Magnetic moments of Hg3V5O14 (P31m)

The starting structure is that of Tl3V5O14 (P31m), with Tl replaced by Hg.

Method
VASP relaxed the atoms and the lattice in PBE+U, with PBE PAW potentials (O, V_pv, Hg), a 520 eV cutoff, Gaussian smearing of 0.05 eV, U = 3.25 eV on V d and 3×3×5 k-points along the computed cell's own vectors. r2SCAN was run once at that geometry, with no U, from the same starting spins. The spins are collinear and spin–orbit coupling is left out, so no moment has an orbital part. An atom's moment is the part within a sphere round it, so the atoms' moments needn't add up to the cell's. In a test, a search of spin orders like the one below ended with antiparallel spins for three in four known antiferromagnets, and with parallel ones for seven in eight ferromagnets.

Computing times, on virtual CPUs of a shared server
Method | k-points | Work | Runs | Total CPU time
PBE+U (VASP) | 3×3×5 | 1 cell of 22 atoms, relaxed | 6 | 3 h
r2SCAN (VASP) | 3×3×5 | 1 cell of 22 atoms, fixed geometry | 1 | 74 min
A total includes any relaxation, mostly from another method's geometry, and further runs for band edges, spin states, other properties or references, whose cells and meshes can differ.

A machine-learned potential finds that the relaxed structure, once disturbed, distorts and gains about 58 meV per atom or more. In a metal, r2SCAN tends to overstate moments. The PBE+U formation energy is against the pure elements, each relaxed by the same method but with no U on V. It includes the fitted corrections of Wang et al. (2021) that the Materials Project uses: −0.687 eV for each O and −1.700 eV for each V. In a test on known compounds, such values lay typically 0.05 eV per atom from measured enthalpies, and over 0.18 in one case of ten. It doesn't show whether the crystal is stable against other compounds.

Structure
The crystal is trigonal (P31m). Its 22-atom cell in JSON:
{"lattice_angstrom": [[8.8093, 0.0, 0.0], [-4.4047, 7.6291, 0.0], [0.0, 0.0, 5.0987]], "species": ["O", "O", "O", "O", "O", "O", "O", "O", "O", "O", "O", "O", "O", "O", "V", "V", "V", "V", "V", "Hg", "Hg", "Hg"], "fractional": [[0.3333, 0.6667, 0.9468], [0.6667, 0.3333, 0.9468], [0.7805, 0.7805, 0.9839], [0.0, 0.2195, 0.9839], [0.2195, 0.0, 0.9839], [0.1707, 0.1707, 0.406], [0.0, 0.8293, 0.406], [0.8293, 0.0, 0.406], [0.5377, 0.7055, 0.397], [0.1678, 0.4623, 0.397], [0.2945, 0.8322, 0.397], [0.8322, 0.2945, 0.397], [0.4623, 0.1678, 0.397], [0.7055, 0.5377, 0.397], [0.6667, 0.3333, 0.2775], [0.3333, 0.6667, 0.2775], [0.2247, 0.0, 0.3044], [0.7753, 0.7753, 0.3044], [0.0, 0.2247, 0.3044], [0.3747, 0.3747, 0.7619], [0.0, 0.6253, 0.7619], [0.6253, 0.0, 0.7619]]}

Spin moments in μB, in the same order of atoms:
PBE+U: 0.01 0.01 0.00 0.00 0.00 0.01 0.01 0.01 0.00 0.00 0.00 0.00 0.00 0.00 0.02 0.02 0.02 0.02 0.02 0.08 0.08 0.08
r2SCAN: 0.10 0.10 0.01 0.01 0.01 0.05 0.05 0.05 0.02 0.02 0.02 0.02 0.02 0.02 0.04 0.04 0.08 0.08 0.08 0.40 0.40 0.40

Results
Net spin moment of the 22-atom cell: PBE+U gives 0.51 μB, r2SCAN gives 2.62 μB
Formation energy: PBE+U gives −1.813 eV/atom
Volume: PBE+U gives 15.58 Å³ per atom

In PBE+U the state given has no atom with a moment of 0.1 μB or more, and no gap or one of under 0.1 eV. Its spins started with sizes of 3 μB on V. The crystal was first relaxed from a start with parallel spins, and two other patterns of signs were then tried at that geometry. The first state is the one given. The nearest other had no atom with a moment of 0.1 μB or more, with a net moment of 0.05 μB for this cell, and lay within 1 meV per atom of V of it, above or below. So small a difference leaves the true order open. The relaxation kept the symmetry of the atoms and their starting spins. Any distortions of under 0.02 Å were then averaged out. r2SCAN reached another spin state than PBE+U did.